Computed properties of Ag2GaAl2 (P2/m)

This crystal was derived from Mg2GaAl2 (P2/m) by replacing Mg by Ag.

How was it computed?
Structure relaxed by r2SCAN in our DFT code. Relaxed separately: PBEsol (our DFT code).

Computing times, on virtual CPUs of a shared AMD EPYC server
Method | k-points | One run
r2SCAN (our DFT code) | 9×13×6 | 71 s on 1 CPU
PBEsol (our DFT code) | 9×13×6 | 44 s on 1 CPU
r2SCAN+rVV10 (VASP) | 9×13×6 | not given
mBEEF (VASP) | 9×13×6 | not given
HSE06 (our DFT code) | 7×11×5 | 49 s on 4 CPUs
One run is the wall time to compute the 5-atom cell from scratch, at fixed geometry with those k-points, plus any analysis of its bands, orbitals and charges, which differs between methods.

A machine-learned potential finds that this structure, once disturbed, distorts and gains at least 70 meV per atom. The plasma energy is the unscreened one, from the bands' slopes on the Fermi surface, which was sampled on a fine grid of its own, and not on the k-mesh. It is not the plasmon's energy, which is shifted by transitions between bands. Among metals that have been measured, Drude fits to optical data mostly come within 10% of such values for simple and noble metals. They are up to about 40% lower for transition metals and their compounds, and lower still for strongly correlated ones. The mean over directions is a root mean square. The product ρλ of resistivity and mean free path follows from the Fermi surface alone, which was sampled on a fine grid of its own, and not on the k-mesh. It assumes one mean free path λ for all electrons, and gives neither ρ nor λ by itself. The smaller it is, the less resistivity a thin film's or wire's surfaces add. As a guide to real films it is rough: among metals that have been measured, fits to resistivity against thickness match it for some, and are larger for most, at times tenfold. The mean over directions is a harmonic one.

Where are the atoms?
The crystal is monoclinic, P2/m (No. 10), with a = 4.440 Å, b = 2.826 Å, c = 7.176 Å, β = 96.1°. Its sites are Ag 2m (0.667, 0, 0.258); Al 2n (0.209, 1/2, 0.376); Ga 1b (0, 1/2, 0).

What does the calculation predict?
Property | Method and value
Formation energy (eV/atom) | r2SCAN gives 0.135, PBEsol gives 0.072
Volume per atom (Å³) | r2SCAN gives 17.91, PBEsol gives 17.27
Drude plasma energy (mean over directions), in eV | r2SCAN gives 6.90, PBEsol gives 6.96
Resistivity times mean free path, ρλ (mean over directions), in 10⁻¹⁶ Ω m² | r2SCAN gives 10.91, PBEsol gives 10.91

It has no band gap in r2SCAN, and the states at the Fermi level are mainly Al p and Ga p. It has none in HSE06 either.

What is known of its stability?
At 0 K, PBEsol finds it unstable, with imaginary vibration at the zone centre (down to 47i cm⁻¹). In r2SCAN it is unstable against its elements.